Relaxed structures: CuGa4AlO8

One point defect at a time was put into CuGa4AlO8: O vacancy (next to 1 Cu and 3 Ga); Ga vacancy; H interstitial. The perfect cell has 28 atoms. Its lattice was held, and the atoms relaxed.

CuGa4AlO8 (F-43m), relaxed in r2SCAN:
{"group": "F-43m", "cell": {"a": 8.271}, "sites": [["Al", "4c", 0.25, 0.25, 0.25], ["Cu", "4a", 0, 0, 0], ["Ga", "16e", 0.1282, 0.1282, 0.6282], ["O", "16e", 0.12, 0.12, 0.38], ["O", "16e", 0.1378, 0.1378, 0.8622]]}

CuGa4AlO8 (F-43m), relaxed in PBEsol:
{"group": "F-43m", "cell": {"a": 8.285}, "sites": [["Al", "4d", 0.25, 0.25, 0.75], ["Cu", "4a", 0, 0, 0], ["Ga", "16e", 0.1281, 0.1281, 0.3719], ["O", "16e", 0.1199, 0.1199, 0.6199], ["O", "16e", 0.137, 0.137, 0.137]]}

CuGa4AlO8 (F-43m), relaxed in r2SCAN+rVV10:
{"group": "F-43m", "cell": {"a": 8.25}, "sites": [["Al", "4c", 0.25, 0.25, 0.25], ["Cu", "4a", 0, 0, 0], ["Ga", "16e", 0.1281, 0.1281, 0.6281], ["O", "16e", 0.12, 0.12, 0.38], ["O", "16e", 0.1376, 0.1376, 0.8624]]}

A neutral O vacancy (next to 1 Cu and 3 Ga) in CuGa4AlO8 (F-43m), 28-atom cell, relaxed in r2SCAN:
27
Lattice="4.1356 0 4.1356 4.1356 0 -4.1356 0 8.2711 0" pbc="T T T"
Ga 3.121 5.222 -3.068
O 3.064 7.209 -3.008
O 5.202 2.934 -1.231
Ga 5.19 1.003 -1.104
O 3.006 5.283 -1.13
O 1.127 7.209 -1.072
Ga 3.079 7.211 -1.057
O 3.119 0.989 -1.017
Ga 1.068 5.222 -1.014
O 5.137 7.258 -0.979
Cu 4.182 4.106 0.047
Cu 0.419 0.363 0.419
Ga 0.942 2.724 0.942
O 7.213 3.149 0.944
O 5.099 0.986 0.964
O 0.97 5.167 0.97
O 3.157 7.258 1.001
Ga 3.032 1.003 1.055
O 2.905 2.934 1.067
Ga 5.235 7.249 1.1
O 5.299 5.32 1.164
Al 6.166 2.074 2.03
Al 2.052 6.176 2.052
O 3.002 1.118 3.002
Ga 2.998 3.098 2.998
O 5.079 3.149 3.078
O 3.121 5.115 3.121

A neutral O vacancy (next to 1 Cu and 3 Ga) in CuGa4AlO8 (F-43m), 28-atom cell, relaxed in PBEsol:
27
Lattice="4.1426 0 4.1426 4.1426 0 -4.1426 0 8.2851 0" pbc="T T T"
Ga 3.119 5.231 -3.078
O 3.079 7.226 -3.016
O 5.212 2.951 -1.217
Ga 5.196 1.004 -1.118
O 3.013 5.281 -1.129
O 1.127 7.226 -1.064
Ga 3.086 7.22 -1.057
O 3.124 0.991 -1.019
Ga 1.065 5.231 -1.023
O 5.145 7.265 -0.981
Cu 4.181 4.108 0.038
Cu 0.42 0.374 0.42
O 7.226 3.156 0.946
O 5.102 0.984 0.959
Ga 0.953 2.775 0.953
O 0.973 5.143 0.973
O 3.161 7.265 1.002
Ga 3.024 1.004 1.054
O 2.925 2.951 1.069
Ga 5.245 7.266 1.102
O 5.297 5.323 1.155
Al 6.173 2.072 2.031
Al 2.051 6.18 2.051
O 3.017 1.115 3.017
Ga 3.012 3.095 3.012
O 5.089 3.156 3.083
O 3.129 5.123 3.129

A neutral O vacancy (next to 1 Cu and 3 Ga) in CuGa4AlO8 (F-43m), 28-atom cell, relaxed in r2SCAN+rVV10:
27
Lattice="4.1252 0 4.1252 4.1252 0 -4.1252 0 8.2504 0" pbc="T T T"
Ga 3.108 5.21 -3.065
O 3.061 7.193 -3.004
O 5.193 2.929 -1.22
Ga 5.174 0.997 -1.116
O 2.996 5.265 -1.129
O 1.121 7.193 -1.064
Ga 3.072 7.19 -1.053
O 3.109 0.986 -1.016
Ga 1.06 5.21 -1.017
O 5.123 7.233 -0.978
Cu 4.171 4.097 0.045
Cu 0.421 0.377 0.421
Ga 0.949 2.761 0.949
O 7.195 3.142 0.942
Ga 3.01 0.997 1.049
O 5.082 0.982 0.957
O 0.97 5.128 0.97
O 3.147 7.233 0.998
O 2.905 2.929 1.068
Ga 5.221 7.237 1.096
O 5.282 5.31 1.157
Al 6.147 2.065 2.022
Al 2.047 6.154 2.047
O 3.002 1.108 3.002
Ga 2.998 3.081 2.998
O 5.068 3.142 3.069
O 3.116 5.101 3.116

A neutral Ga vacancy in CuGa4AlO8 (F-43m), 28-atom cell, relaxed in r2SCAN:
27
Lattice="4.1356 0 4.1356 4.1356 0 -4.1356 0 8.2711 0" pbc="T T T"
O 3.183 3.165 -2.999
Al 2.127 2.122 -2.008
O 2.975 5.297 -1.161
O 5.149 2.984 -1.145
Ga 3.086 7.23 -1.05
O 3.169 0.965 -0.967
Ga 5.244 1.107 -0.995
O 1.137 3.165 -0.952
O 5.101 7.268 -0.98
Cu 4.081 4.063 -0.055
Cu 0.006 0.063 0.006
O 5.162 1.016 1.027
O 2.99 2.984 1.014
Ga 1.015 3.088 1.015
Ga 7.18 5.088 0.955
O 0.996 5.161 0.996
Ga 5.182 7.226 1.046
O 3.155 7.268 0.965
Ga 3.14 1.107 1.109
O 5.221 5.268 1.085
O 7.133 7.188 1.136
O 1.154 1.052 1.154
Al 2.073 6.223 2.073
O 2.985 0.864 2.985
Ga 5.09 5.088 3.045
O 5.272 7.188 2.997
O 3.171 5.349 3.171

A neutral Ga vacancy in CuGa4AlO8 (F-43m), 28-atom cell, relaxed in PBEsol:
27
Lattice="4.1426 0 4.1426 4.1426 0 -4.1426 0 8.2851 0" pbc="T T T"
O 3.186 3.171 -3.013
Al 2.137 2.128 -2.006
O 5.152 3.001 -1.151
O 2.985 5.297 -1.157
O 3.178 0.964 -0.965
Ga 5.257 1.118 -0.995
O 1.129 3.171 -0.957
Ga 3.093 7.24 -1.05
O 5.111 7.285 -0.981
Cu 0.008 0.033 0.008
Cu 4.095 4.082 -0.048
O 5.175 1.017 1.032
O 2.992 3.001 1.01
Ga 1.013 3.092 1.013
Ga 7.194 5.096 0.957
O 0.995 5.171 0.995
Ga 5.19 7.239 1.048
O 3.162 7.285 0.969
O 1.146 1.061 1.146
Ga 3.148 1.118 1.114
O 5.221 5.266 1.078
O 7.148 7.184 1.136
Al 2.077 6.233 2.077
O 2.998 0.883 2.998
O 5.278 7.184 3.006
Ga 5.099 5.096 3.052
O 3.174 5.351 3.174

A neutral Ga vacancy in CuGa4AlO8 (F-43m), 28-atom cell, relaxed in r2SCAN+rVV10:
27
Lattice="4.1252 0 4.1252 4.1252 0 -4.1252 0 8.2504 0" pbc="T T T"
O 3.175 3.154 -2.996
Al 2.121 2.115 -2.005
O 2.967 5.28 -1.158
O 5.144 2.982 -1.14
O 3.162 0.964 -0.963
Ga 5.232 1.106 -0.991
O 1.129 3.154 -0.95
Ga 3.078 7.212 -1.047
O 5.088 7.251 -0.979
Cu 4.071 4.056 -0.055
Cu 0.009 0.064 0.009
Ga 7.161 5.073 0.95
O 5.15 1.012 1.025
O 2.986 2.982 1.018
Ga 1.014 3.081 1.014
O 0.991 5.149 0.991
Ga 5.168 7.208 1.043
O 3.147 7.251 0.963
Ga 3.134 1.106 1.107
O 5.205 5.254 1.08
O 7.116 7.169 1.131
O 1.153 1.048 1.153
Al 2.066 6.207 2.066
O 2.981 0.864 2.981
Ga 5.075 5.073 3.036
O 5.256 7.169 2.991
O 3.159 5.33 3.159

A neutral H interstitial in CuGa4AlO8 (F-43m), 28-atom cell, relaxed in r2SCAN:
29
Lattice="4.1356 0 4.1356 4.1356 0 -4.1356 0 8.2711 0" pbc="T T T"
Al 6.107 6.142 -1.989
O 5.297 2.939 -1.179
Ga 5.219 1.042 -1.101
O 2.914 5.278 -1.121
O 3.14 1.004 -1.01
H 5.092 5.123 -0.974
Ga 3.037 7.226 -1.032
O 5.092 7.376 -0.974
Cu 4.214 4.21 -0.096
Cu 8.199 0.01 0.055
O 0.96 5.111 0.928
O 5.128 1.004 0.979
Ga 3.098 1.079 1.021
Ga 1.083 3.084 1.007
O 7.268 3.141 0.986
O 3.1 7.255 1.018
O 1.17 1.161 1.087
O 3.054 3.063 1.064
Ga 7.179 5.172 1.075
Ga 5.15 7.226 1.082
O 5.24 5.278 1.205
O 7.102 7.11 1.152
Al 6.202 2.057 2.052
O 3.032 1.161 2.949
Ga 3.111 3.084 3.036
O 5.248 7.193 3.006
O 5.132 3.111 3.122
Ga 5.146 5.244 3.108
O 3.19 5.111 3.159

A neutral H interstitial in CuGa4AlO8 (F-43m), 28-atom cell, relaxed in PBEsol:
29
Lattice="4.1426 0 4.1426 4.1426 0 -4.1426 0 8.2851 0" pbc="T T T"
Al 6.136 6.174 -2.01
O 5.298 2.954 -1.172
Ga 5.226 1.044 -1.1
O 2.929 5.282 -1.121
O 3.148 1.005 -1.011
H 5.085 5.11 -0.96
Ga 3.045 7.241 -1.038
O 5.103 7.376 -0.978
Cu 4.208 4.205 -0.083
Cu 8.218 0.007 0.05
O 0.963 5.124 0.94
O 5.136 1.005 0.978
Ga 3.102 1.082 1.024
Ga 1.081 3.089 1.011
O 7.283 3.149 0.985
O 3.11 7.272 1.015
O 1.163 1.156 1.086
O 3.059 3.07 1.066
Ga 7.194 5.184 1.074
O 7.122 7.132 1.146
Ga 5.164 7.241 1.08
O 5.246 5.282 1.196
Al 6.215 2.061 2.053
O 3.039 1.156 2.962
Ga 3.114 3.089 3.045
O 5.253 7.206 3.015
O 5.141 3.122 3.127
Ga 5.157 5.249 3.111
O 3.185 5.124 3.162

A neutral H interstitial in CuGa4AlO8 (F-43m), 28-atom cell, relaxed in r2SCAN+rVV10:
29
Lattice="4.1252 0 4.1252 4.1252 0 -4.1252 0 8.2504 0" pbc="T T T"
Al 6.094 6.13 -1.986
O 5.282 2.933 -1.174
Ga 5.206 1.038 -1.098
O 2.907 5.263 -1.116
O 3.133 1.002 -1.007
H 5.078 5.109 -0.97
Ga 3.03 7.208 -1.029
O 5.08 7.356 -0.972
Cu 4.202 4.197 -0.094
Cu 8.177 0.01 0.057
O 0.958 5.099 0.927
O 5.116 1.002 0.975
Ga 3.091 1.076 1.017
Ga 1.079 3.077 1.004
O 7.251 3.133 0.982
O 3.092 7.237 1.016
O 1.166 1.157 1.082
O 3.048 3.057 1.06
Ga 7.161 5.158 1.072
O 7.085 7.092 1.148
Ga 5.137 7.208 1.078
O 5.224 5.263 1.201
Al 6.188 2.051 2.046
O 3.026 1.157 2.942
Ga 3.104 3.077 3.029
O 5.233 7.177 3
O 5.12 3.105 3.113
Ga 5.132 5.231 3.101
O 3.181 5.099 3.15
